Relaxed structures: FeSO4

Films of FeSO4 with (100) faces were cut to different thicknesses. Each has the bulk's composition, and bare surfaces. Indices refer to the conventional cell of the ordered crystal (Pmn21). The in-plane lattice was held at the bulk's, and all atoms relaxed.

The (100) surface of FeSO4 (Pmn21), 5.9 Å film, spin-polarized, not the ground state, relaxed in HSE06:
12
Lattice="4.7841 0 0 0 4.7177 0 0 0 18.3342" pbc="T T F"
O 0.717 3.687 6.573
O 1.296 1.141 7.492
O 2.92 4.087 7.506
S 1.503 4.419 7.582
Fe 4.351 2.504 7.756
O 0.945 3.917 8.904
O 3.839 1.558 9.43
Fe 0.433 0.145 10.578
O 1.864 1.728 10.828
S 3.281 2.061 10.752
O 3.488 3.5 10.842
O 4.067 1.328 11.761

The (100) surface of FeSO4 (Pmn21), 5.9 Å film, spin-polarized, not the ground state, relaxed in PBEsol:
12
Lattice="4.749 0 0 0 4.669 0 0 0 18.3342" pbc="T T F"
O 0.751 3.634 6.554
O 1.332 1.161 7.497
O 2.956 4.029 7.565
S 1.527 4.375 7.585
Fe 4.389 2.487 7.802
O 0.905 3.865 8.91
O 3.844 1.53 9.424
Fe 0.36 0.152 10.532
S 3.222 2.04 10.749
O 1.793 1.695 10.769
O 3.417 3.496 10.837
O 3.998 1.3 11.78

The (100) surface of FeSO4 (Pmn21), 5.9 Å film, spin-polarized, not the ground state, relaxed in r2SCAN:
12
Lattice="4.7484 0 0 0 4.6759 0 0 0 18.3342" pbc="T T F"
O 0.726 3.66 6.576
O 1.316 1.156 7.526
O 2.939 4.052 7.524
S 1.515 4.383 7.599
Fe 4.333 2.467 7.76
O 0.949 3.861 8.921
O 3.799 1.524 9.413
Fe 0.416 0.129 10.574
S 3.233 2.045 10.736
O 1.81 1.715 10.81
O 3.432 3.494 10.808
O 4.022 1.322 11.758

The (100) surface of FeSO4 (Pmn21), 8.9 Å film, spin-polarized, not the ground state, relaxed in HSE06:
18
Lattice="4.7841 0 0 0 4.7177 0 0 0 21.2977" pbc="T T F"
O 0.755 3.686 6.531
O 1.351 1.134 7.46
O 2.946 4.054 7.51
S 1.532 4.406 7.557
Fe 4.417 2.487 7.734
O 0.93 3.919 8.859
O 3.964 1.519 9.47
Fe 0.491 0.051 10.649
O 1.862 1.7 10.649
S 3.247 2.114 10.649
O 3.405 3.557 10.649
O 3.964 1.519 11.828
O 0.93 3.919 12.438
Fe 4.417 2.487 13.564
S 1.532 4.406 13.74
O 1.351 1.134 13.838
O 2.946 4.054 13.788
O 0.755 3.686 14.767

The (100) surface of FeSO4 (Pmn21), 8.9 Å film, spin-polarized, not the ground state, relaxed in PBEsol:
18
Lattice="4.749 0 0 0 4.669 0 0 0 21.2977" pbc="T T F"
O 0.751 3.649 6.563
O 1.362 1.159 7.524
O 2.965 4.008 7.563
S 1.539 4.369 7.605
Fe 4.407 2.479 7.787
O 0.918 3.854 8.917
O 3.929 1.476 9.461
Fe 0.419 0.052 10.649
O 1.796 1.655 10.649
S 3.191 2.082 10.649
O 3.346 3.54 10.649
O 3.929 1.476 11.836
O 0.918 3.854 12.381
Fe 4.407 2.479 13.51
O 2.965 4.008 13.735
S 1.539 4.369 13.693
O 1.362 1.159 13.774
O 0.751 3.649 14.735

The (100) surface of FeSO4 (Pmn21), 8.9 Å film, spin-polarized, not the ground state, relaxed in r2SCAN:
18
Lattice="4.7484 0 0 0 4.6759 0 0 0 21.2977" pbc="T T F"
O 0.756 3.661 6.542
O 1.363 1.151 7.503
O 2.957 4.022 7.535
S 1.535 4.372 7.582
Fe 4.384 2.454 7.746
O 0.927 3.865 8.884
O 3.917 1.492 9.465
Fe 0.46 0.036 10.649
O 1.803 1.68 10.649
S 3.195 2.094 10.649
O 3.353 3.544 10.649
O 3.917 1.492 11.833
O 0.927 3.865 12.414
Fe 4.384 2.454 13.552
S 1.535 4.372 13.716
O 1.363 1.151 13.795
O 2.957 4.022 13.762
O 0.756 3.661 14.755

The (100) surface of FeSO4 (Pmn21), 11.9 Å film, spin-polarized, not the ground state, relaxed in HSE06:
24
Lattice="4.7841 0 0 0 4.7177 0 0 0 24.2613" pbc="T T F"
O 0.707 3.692 6.521
O 1.306 1.139 7.444
O 2.9 4.059 7.493
S 1.486 4.413 7.547
Fe 4.366 2.49 7.702
O 0.89 3.925 8.852
O 3.902 1.523 9.413
Fe 0.418 0.031 10.638
O 1.825 1.671 10.635
S 3.207 2.096 10.615
O 3.348 3.542 10.631
O 3.964 1.496 11.765
O 0.821 3.854 12.497
O 1.436 1.184 13.631
Fe 4.366 2.39 13.623
O 2.959 4.029 13.626
S 1.577 4.454 13.646
O 0.882 3.882 14.848
O 3.894 1.566 15.409
Fe 0.418 0.131 16.56
S 3.298 2.054 16.715
O 1.885 1.7 16.768
O 3.478 3.498 16.818
O 4.077 1.333 17.741

The (100) surface of FeSO4 (Pmn21), 11.9 Å film, spin-polarized, not the ground state, relaxed in PBEsol:
24
Lattice="4.749 0 0 0 4.669 0 0 0 24.2613" pbc="T T F"
O 0.713 3.648 6.567
O 1.329 1.158 7.521
O 2.928 4.006 7.565
S 1.504 4.368 7.608
Fe 4.373 2.474 7.781
O 0.883 3.856 8.922
O 3.9 1.486 9.448
Fe 0.377 0.044 10.65
O 1.774 1.638 10.647
S 3.168 2.076 10.649
O 3.304 3.538 10.653
O 3.923 1.471 11.82
O 0.826 3.806 12.441
O 1.445 1.203 13.608
Fe 4.372 2.378 13.612
O 2.975 3.973 13.615
S 1.581 4.411 13.613
O 0.849 3.821 14.813
O 3.866 1.522 15.34
Fe 0.376 0.14 16.481
O 1.821 1.672 16.696
S 3.245 2.034 16.653
O 3.421 3.493 16.74
O 4.036 1.314 17.695

The (100) surface of FeSO4 (Pmn21), 11.9 Å film, spin-polarized, not the ground state, relaxed in r2SCAN:
24
Lattice="4.7484 0 0 0 4.6759 0 0 0 24.2613" pbc="T T F"
O 0.714 3.669 6.54
O 1.324 1.158 7.494
O 2.916 4.028 7.526
S 1.497 4.381 7.579
Fe 4.342 2.459 7.722
O 0.894 3.873 8.884
O 3.864 1.498 9.417
Fe 0.405 0.017 10.649
O 1.774 1.653 10.64
S 3.164 2.076 10.623
O 3.305 3.53 10.64
O 3.923 1.468 11.778
O 0.825 3.806 12.484
O 1.443 1.192 13.621
Fe 4.343 2.355 13.612
O 2.974 3.991 13.621
S 1.584 4.414 13.638
O 0.884 3.836 14.844
O 3.854 1.535 15.377
Fe 0.407 0.121 16.539
O 1.832 1.69 16.735
S 3.252 2.043 16.682
O 3.424 3.496 16.767
O 4.034 1.331 17.721
